Relaxed structures from a DFT study of interstitial Mo in GeSe (Pnma)

They can include metastable forms and reference structures, such as a clean host or a free molecule. Learned potentials proposed many of the starting structures, and made any amorphous part.

A periodic cell (24 Ge and 24 Se atoms), relaxed in HSE06:
48
Lattice="0 -3.7969 -9.0978 0 -11.3908 0 -10.9665 0 -4.5489" pbc="T T T"
Se -9.309 -12.308 -11.463
Se -9.305 -8.509 -11.462
Se -9.298 -4.718 -11.464
Ge -6.847 -12.275 -10.837
Ge -6.844 -8.482 -10.831
Ge -6.837 -4.683 -10.832
Ge -1.347 -12.374 -9.596
Ge -1.355 -8.576 -9.592
Ge -1.354 -4.781 -9.588
Se -7.194 -10.389 -9.157
Se -7.186 -6.59 -9.159
Se -7.18 -2.792 -9.16
Se -3.812 -12.395 -9.029
Se -3.818 -8.604 -9.026
Se -3.818 -4.797 -9.033
Ge -9.641 -6.616 -8.554
Ge -9.632 -2.819 -8.552
Ge -9.647 -10.419 -8.548
Ge -4.146 -10.511 -7.351
Ge -4.147 -6.706 -7.355
Ge -4.141 -2.91 -7.352
Se -9.276 -12.31 -6.877
Se -9.292 -8.514 -6.881
Se -9.281 -4.714 -6.884
Se -1.669 -10.475 -6.76
Se -1.67 -6.681 -6.764
Se -1.668 -2.882 -6.76
Ge -6.804 -12.282 -6.27
Ge -6.822 -8.478 -6.278
Ge -6.812 -4.688 -6.272
Ge -1.31 -12.37 -5.087
Ge -1.307 -8.571 -5.09
Ge -1.307 -4.779 -5.093
Se -7.149 -10.388 -4.604
Se -7.158 -6.592 -4.602
Se -7.145 -2.798 -4.596
Se -3.768 -12.398 -4.486
Se -3.765 -8.604 -4.489
Se -3.766 -4.804 -4.488
Ge -9.617 -10.417 -4.046
Ge -9.629 -6.615 -4.042
Ge -9.614 -2.819 -4.05
Ge -4.124 -10.51 -2.814
Ge -4.126 -6.713 -2.821
Ge -4.122 -2.916 -2.814
Se -1.668 -10.484 -2.171
Se -1.669 -6.681 -2.176
Se -1.664 -2.883 -2.174

A periodic cell (24 Ge and 24 Se atoms), relaxed in DD-RSH-CAM:
48
Lattice="0 -3.7969 -9.0978 0 -11.3908 0 -10.9665 0 -4.5489" pbc="T T T"
Se -9.312 -12.322 -11.477
Se -9.305 -8.512 -11.476
Se -9.296 -4.715 -11.478
Ge -6.849 -12.271 -10.835
Ge -6.836 -8.485 -10.829
Ge -6.83 -4.688 -10.831
Ge -1.343 -12.376 -9.596
Ge -1.356 -8.587 -9.587
Ge -1.354 -4.793 -9.581
Se -7.206 -10.388 -9.152
Se -7.191 -6.598 -9.153
Se -7.186 -2.795 -9.156
Se -3.816 -12.404 -9.033
Se -3.833 -8.606 -9.037
Se -3.835 -4.811 -9.043
Ge -9.665 -10.427 -8.554
Ge -9.662 -6.615 -8.562
Ge -9.652 -2.823 -8.562
Ge -4.148 -10.515 -7.358
Ge -4.148 -6.717 -7.355
Ge -4.141 -2.922 -7.356
Se -9.276 -12.324 -6.876
Se -9.298 -8.511 -6.883
Se -9.278 -4.713 -6.887
Se -1.661 -10.49 -6.766
Se -1.653 -6.687 -6.776
Se -1.652 -2.881 -6.767
Ge -6.788 -12.283 -6.271
Ge -6.815 -8.478 -6.281
Ge -6.792 -4.694 -6.279
Ge -1.283 -12.372 -5.085
Ge -1.285 -8.582 -5.1
Ge -1.277 -4.784 -5.106
Se -7.144 -10.39 -4.602
Se -7.159 -6.591 -4.605
Se -7.137 -2.807 -4.598
Se -3.762 -12.409 -4.513
Se -3.758 -8.609 -4.512
Se -3.75 -4.806 -4.513
Ge -9.629 -10.424 -4.068
Ge -9.643 -6.622 -4.051
Ge -9.616 -2.82 -4.064
Ge -4.137 -10.517 -2.84
Ge -4.14 -6.719 -2.845
Ge -4.139 -2.918 -2.835
Se -1.675 -10.486 -2.177
Se -1.676 -6.685 -2.185
Se -1.678 -2.893 -2.174
